Relaxed structures: GaNb4Se8

One point defect at a time was put into GaNb4Se8: Se vacancy (4-fold site); Nb vacancy; Ga interstitial. The perfect cell has 26 atoms. Its lattice was held, and the atoms relaxed.

A neutral Se vacancy (4-fold site) in GaNb4Se8 (F-43m), 26-atom cell, relaxed in PBEsol (VASP):
25
Lattice="-5.1808 0 5.1808 -5.1808 0 -5.1808 0 -10.3616 0" pbc="T T T"
Se -4.01 -6.32 -4.01
Se -6.298 -9.236 -3.946
Se -6.403 -4.037 -3.915
Nb -3.608 -8.764 -3.608
Ga -2.96 -2.15 -2.96
Ga -7.761 -7.803 -2.58
Nb -1.484 -8.974 -1.484
Nb -3.67 -6.7 -1.54
Nb -6.597 -3.651 -1.416
Se -1.171 -6.464 -1.171
Se -6.356 -6.392 -1.175
Se -9.096 -4.037 -1.223
Se -3.907 -3.976 -1.242
Se -9.127 -9.236 -1.117
Se -3.955 -9.189 -1.137
Se -1.133 -1.267 -1.133
Se -6.33 -1.174 -1.149
Se -4.054 -1.169 1.127
Se -6.317 -9.189 1.226
Se -3.995 -6.381 1.186
Se -6.423 -3.976 1.274
Nb -3.733 -3.644 1.448
Nb -6.721 -6.7 1.511
Nb -1.616 -1.544 1.563
Nb -3.617 -1.544 3.565

A neutral Nb vacancy in GaNb4Se8 (F-43m), 26-atom cell, relaxed in PBEsol (VASP):
25
Lattice="-5.1808 0 5.1808 -5.1808 0 -5.1808 0 -10.3616 0" pbc="T T T"
Se -3.992 -6.372 -3.992
Se -3.983 -1.209 -3.983
Nb -3.677 -8.869 -3.677
Ga -2.565 -2.621 -2.565
Ga -7.689 -7.879 -2.508
Nb -3.614 -6.704 -1.47
Nb -6.722 -3.662 -1.541
Se -3.995 -9.117 -1.24
Se -1.193 -6.403 -1.193
Se -6.348 -6.327 -1.167
Se -4.025 -3.99 -1.184
Se -6.393 -1.192 -1.213
Se -1.2 -1.225 -1.2
Se -1.174 -9.185 1.169
Se -6.42 -9.117 1.185
Se -3.932 -6.407 1.248
Se -6.364 -3.99 1.156
Se -1.175 -3.974 1.175
Se -4.029 -1.154 1.152
Nb -3.658 -3.647 1.523
Nb -1.544 -1.478 1.452
Nb -6.651 -6.704 1.566
Nb -3.729 -1.478 3.637
Se -4.012 -9.185 4.007
Se -4.006 -3.974 4.006

A neutral Ga interstitial in GaNb4Se8 (F-43m), 26-atom cell, relaxed in PBEsol (VASP):
27
Lattice="-5.1808 0 5.1808 -5.1808 0 -5.1808 0 -10.3616 0" pbc="T T T"
Ga -4.138 -3.829 -4.138
Se -4.013 -6.425 -4.013
Se -3.981 -1.165 -3.981
Se -6.39 -9.196 -3.923
Nb -3.694 -8.857 -3.694
Nb -6.769 -1.558 -3.558
Ga -7.753 -7.684 -2.572
Ga -2.48 -2.41 -2.48
Nb -8.739 -1.558 -1.588
Nb -3.58 -6.753 -1.538
Nb -6.646 -3.611 -1.465
Nb -1.433 -8.81 -1.433
Se -3.957 -4.016 -1.304
Se -9.103 -9.196 -1.21
Se -3.922 -9.235 -1.216
Se -6.315 -6.369 -1.134
Se -1.116 -6.356 -1.116
Se -6.289 -1.162 -1.108
Se -1.073 -1.152 -1.073
Se -4.033 -6.388 1.147
Se -4.038 -1.107 1.143
Se -1.439 -4.126 1.22
Se -6.485 -4.016 1.224
Se -6.397 -9.235 1.259
Nb -3.848 -3.579 1.333
Nb -6.718 -6.753 1.6
Se -3.961 -4.126 3.742
